Relaxed structures: GaAlAsSb

Films of GaAlAsSb with (11-20) faces were cut to different thicknesses. Each has the bulk's composition, and bare surfaces. Indices refer to the conventional cell of the ordered crystal (P3m1). The in-plane lattice was held at the bulk's, and all atoms relaxed.

The (11-20) surface of GaAlAsSb (P3m1), 4.2 Å film, relaxed in r2SCAN (VASP):
8
Lattice="6.8808 0 0 0 7.2111 0 0 0 15.1052" pbc="T T F"
Sb 2.465 1.273 6.124
As 5.883 3.52 6.446
Al 0.068 1.502 7.215
Ga 3.625 3.32 7.261
Ga 3.625 6.926 7.844
Al 0.068 5.107 7.89
As 5.883 7.125 8.659
Sb 2.465 4.878 8.982

The (11-20) surface of GaAlAsSb (P3m1), 6.3 Å film, relaxed in r2SCAN (VASP):
12
Lattice="6.8808 0 0 0 7.2111 0 0 0 17.2105" pbc="T T F"
Sb 2.552 1.005 6.18
As 5.985 3.705 6.43
Ga 3.666 3.249 6.889
Al 0.092 1.573 6.998
Ga 3.402 0.183 8.605
Al 6.619 4.73 8.605
Sb 2.467 4.87 8.605
As 5.921 7.206 8.605
Al 0.092 1.573 10.213
Ga 3.666 3.249 10.321
As 5.985 3.705 10.781
Sb 2.552 1.005 11.031

The (11-20) surface of GaAlAsSb (P3m1), 8.4 Å film, relaxed in r2SCAN (VASP):
16
Lattice="6.8808 0 0 0 7.2111 0 0 0 19.3157" pbc="T T F"
Sb 2.559 1.048 6.101
As 5.995 3.661 6.52
Ga 3.682 3.209 7
Al 0.162 1.569 7.107
Ga 3.455 0.11 8.434
Al 6.666 4.784 8.596
As 5.944 7.204 8.622
Sb 2.498 4.856 8.659
Al 6.666 1.178 10.72
Sb 2.498 1.25 10.657
As 5.944 3.598 10.694
Ga 3.455 3.716 10.882
Al 0.162 5.174 12.208
Ga 3.682 6.815 12.316
As 5.995 0.055 12.796
Sb 2.559 4.654 13.215
